Relaxed structures: Ba2BiSbO6

In Ba2BiSbO6, every Bi atom was replaced by P, Y or La. Each began in the structure of Ba2BiSbO6, and the atoms and the lattice relaxed within its symmetry.

Ba2BiSbO6 (R-3), relaxed in LDA (VASP):
{"group": "R-3", "cell": {"a": 6.028, "c": 14.484}, "sites": [["Ba", "6c", 0, 0, 0.2516], ["Bi", "3a", 0, 0, 0], ["O", "18f", 0.0271, 0.4571, 0.2458], ["Sb", "3b", 0, 0, 0.5]]}

Ba2BiSbO6 (R-3), relaxed in GAM (VASP):
{"group": "R-3", "cell": {"a": 6.156, "c": 14.905}, "sites": [["Ba", "6c", 0, 0, 0.2513], ["Bi", "3a", 0, 0, 0], ["O", "18f", 0.0295, 0.4641, 0.2444], ["Sb", "3b", 0, 0, 0.5]]}

Ba2PSbO6 (Fm-3m), unstable to distortion according to a learned potential, relaxed in PBEsol (our DFT code):
{"group": "Fm-3m", "cell": {"a": 8.044}, "sites": [["Ba", "8c", 0.25, 0.25, 0.25], ["O", "24e", 0, 0, 0.2182], ["P", "4a", 0, 0, 0], ["Sb", "4b", 0, 0, 0.5]]}

Ba2PSbO6 (Fm-3m), unstable to distortion according to a learned potential, relaxed in LDA (VASP):
{"group": "Fm-3m", "cell": {"a": 7.977}, "sites": [["Ba", "8c", 0.25, 0.25, 0.25], ["O", "24e", 0, 0, 0.2185], ["P", "4a", 0, 0, 0], ["Sb", "4b", 0, 0, 0.5]]}

Ba2PSbO6 (started in Fm-3m), unstable to distortion according to a learned potential, relaxed in GAM (VASP):
{"group": "R-3m", "cell": {"a": 5.779, "c": 14.16}, "sites": [["Ba", "6c", 0, 0, 0.25], ["O", "18h", 0.0448, 0.5224, 0.7388], ["P", "3a", 0, 0, 0], ["Sb", "3b", 0, 0, 0.5]]}

Ba2PSbO6 (Fm-3m), unstable to distortion according to a learned potential, relaxed in r2SCAN (VASP):
{"group": "Fm-3m", "cell": {"a": 8.07}, "sites": [["Ba", "8c", 0.25, 0.25, 0.25], ["O", "24e", 0, 0, 0.2177], ["P", "4a", 0, 0, 0], ["Sb", "4b", 0, 0, 0.5]]}

Ba2YSbO6 (R-3), relaxed in LDA (VASP):
{"group": "R-3", "cell": {"a": 5.897, "c": 14.385}, "sites": [["Ba", "6c", 0, 0, 0.2503], ["O", "18f", 0.0171, 0.4803, 0.2461], ["Sb", "3b", 0, 0, 0.5], ["Y", "3a", 0, 0, 0]]}

Ba2LaSbO6 (R-3), relaxed in PBEsol (our DFT code):
{"group": "R-3", "cell": {"a": 6.115, "c": 14.729}, "sites": [["Ba", "6c", 0, 0, 0.2525], ["La", "3a", 0, 0, 0], ["O", "18f", 0.0299, 0.4601, 0.245], ["Sb", "3b", 0, 0, 0.5]]}

Ba2LaSbO6 (R-3), relaxed in LDA (VASP):
{"group": "R-3", "cell": {"a": 6.074, "c": 14.581}, "sites": [["Ba", "6c", 0, 0, 0.2525], ["La", "3a", 0, 0, 0], ["O", "18f", 0.0299, 0.4584, 0.2453], ["Sb", "3b", 0, 0, 0.5]]}

Ba2LaSbO6 (R-3), relaxed in GAM (VASP):
{"group": "R-3", "cell": {"a": 6.192, "c": 15.016}, "sites": [["Ba", "6c", 0, 0, 0.2517], ["La", "3a", 0, 0, 0], ["O", "18f", 0.0314, 0.4676, 0.2438], ["Sb", "3b", 0, 0, 0.5]]}

Ba2YSbO6 (R-3), held on the lattice of Ba2BiSbO6, relaxed in PBEsol (our DFT code):
{"group": "R-3", "cell": {"a": 6.07, "c": 14.624}, "sites": [["Ba", "6c", 0, 0, 0.2512], ["O", "18f", 0.019, 0.4984, 0.2461], ["Sb", "3b", 0, 0, 0.5], ["Y", "3a", 0, 0, 0]]}

Ba2YSbO6 (R-3), held on the lattice of Ba2BiSbO6, relaxed in LDA (VASP):
{"group": "R-3", "cell": {"a": 6.028, "c": 14.484}, "sites": [["Ba", "6c", 0, 0, 0.2512], ["O", "18f", 0.0189, 0.4842, 0.2464], ["Sb", "3b", 0, 0, 0.5], ["Y", "3a", 0, 0, 0]]}
